Relaxed structures: NbRh3

The amount of Ca in NbRh3 was varied, by putting it in place of one Nb atom in cells of 32 and 16 atoms. In each cell the atoms and the lattice relaxed.

Ca substituting for Nb in NbRh3 (Pm-3m), 12.5% Ca, relaxed in r2SCAN (our DFT code):
{"group": "Pm-3m", "cell": {"a": 7.76}, "sites": [["Ca", "1a", 0, 0, 0], ["Nb", "1b", 0.5, 0.5, 0.5], ["Nb", "3c", 0, 0.5, 0.5], ["Nb", "3d", 0, 0, 0.5], ["Rh", "12i", 0, 0.2569, 0.2569], ["Rh", "12j", 0.2514, 0.2514, 0.5]]}

Ca substituting for Nb in NbRh3 (Pm-3m), 12.5% Ca, relaxed in PBEsol (our DFT code):
{"group": "Pm-3m", "cell": {"a": 7.716}, "sites": [["Ca", "1a", 0, 0, 0], ["Nb", "1b", 0.5, 0.5, 0.5], ["Nb", "3c", 0, 0.5, 0.5], ["Nb", "3d", 0, 0, 0.5], ["Rh", "12i", 0, 0.2563, 0.2563], ["Rh", "12j", 0.2513, 0.2513, 0.5]]}

Ca substituting for Nb in NbRh3 (Pm-3m), 12.5% Ca, relaxed in r2SCAN+SOC (our DFT code):
{"group": "Pm-3m", "cell": {"a": 7.761}, "sites": [["Ca", "1a", 0, 0, 0], ["Nb", "1b", 0.5, 0.5, 0.5], ["Nb", "3c", 0, 0.5, 0.5], ["Nb", "3d", 0, 0, 0.5], ["Rh", "12i", 0, 0.2568, 0.2568], ["Rh", "12j", 0.2514, 0.2514, 0.5]]}

Ca substituting for Nb in NbRh3 (Pm-3m), 12.5% Ca, relaxed in HSE06 (our DFT code):
{"group": "Pm-3m", "cell": {"a": 7.719}, "sites": [["Ca", "1a", 0, 0, 0], ["Nb", "1b", 0.5, 0.5, 0.5], ["Nb", "3c", 0, 0.5, 0.5], ["Nb", "3d", 0, 0, 0.5], ["Rh", "12i", 0, 0.2569, 0.2569], ["Rh", "12j", 0.2513, 0.2513, 0.5]]}

Ca substituting for Nb in NbRh3 (Pm-3m), 12.5% Ca, relaxed in HISS (our DFT code):
{"group": "Pm-3m", "cell": {"a": 7.697}, "sites": [["Ca", "1a", 0, 0, 0], ["Nb", "1b", 0.5, 0.5, 0.5], ["Nb", "3c", 0, 0.5, 0.5], ["Nb", "3d", 0, 0, 0.5], ["Rh", "12i", 0, 0.2568, 0.2568], ["Rh", "12j", 0.2512, 0.2512, 0.5]]}

Ca substituting for Nb in NbRh3 (Pm-3m), 25% Ca, relaxed in r2SCAN (our DFT code):
{"group": "Im-3m", "cell": {"a": 7.792}, "sites": [["Ca", "2a", 0, 0, 0], ["Nb", "6b", 0, 0, 0.5], ["Rh", "24h", 0, 0.2563, 0.2563]]}

Ca substituting for Nb in NbRh3 (Pm-3m), 25% Ca, relaxed in PBEsol (our DFT code):
{"group": "Im-3m", "cell": {"a": 7.745}, "sites": [["Ca", "2a", 0, 0, 0], ["Nb", "6b", 0, 0, 0.5], ["Rh", "24h", 0, 0.2558, 0.2558]]}

Ca substituting for Nb in NbRh3 (Pm-3m), 25% Ca, relaxed in r2SCAN+SOC (our DFT code):
{"group": "Im-3m", "cell": {"a": 7.793}, "sites": [["Ca", "2a", 0, 0, 0], ["Nb", "6b", 0, 0, 0.5], ["Rh", "24h", 0, 0.2563, 0.2563]]}

Ca substituting for Nb in NbRh3 (Pm-3m), 25% Ca, relaxed in HSE06 (our DFT code):
{"group": "Im-3m", "cell": {"a": 7.754}, "sites": [["Ca", "2a", 0, 0, 0], ["Nb", "6b", 0, 0, 0.5], ["Rh", "24h", 0, 0.2565, 0.2565]]}

Ca substituting for Nb in NbRh3 (Pm-3m), 25% Ca, relaxed in HISS (our DFT code):
{"group": "Im-3m", "cell": {"a": 7.732}, "sites": [["Ca", "2a", 0, 0, 0], ["Nb", "6b", 0, 0, 0.5], ["Rh", "24h", 0, 0.2565, 0.2565]]}

Ca substituting for Nb in NbRh3 (Pm-3m), 25% Ca, relaxed in LDA (SIESTA):
{"group": "Im-3m", "cell": {"a": 7.703}, "sites": [["Ca", "2a", 0, 0, 0], ["Nb", "6b", 0, 0, 0.5], ["Rh", "24h", 0, 0.2554, 0.2554]]}
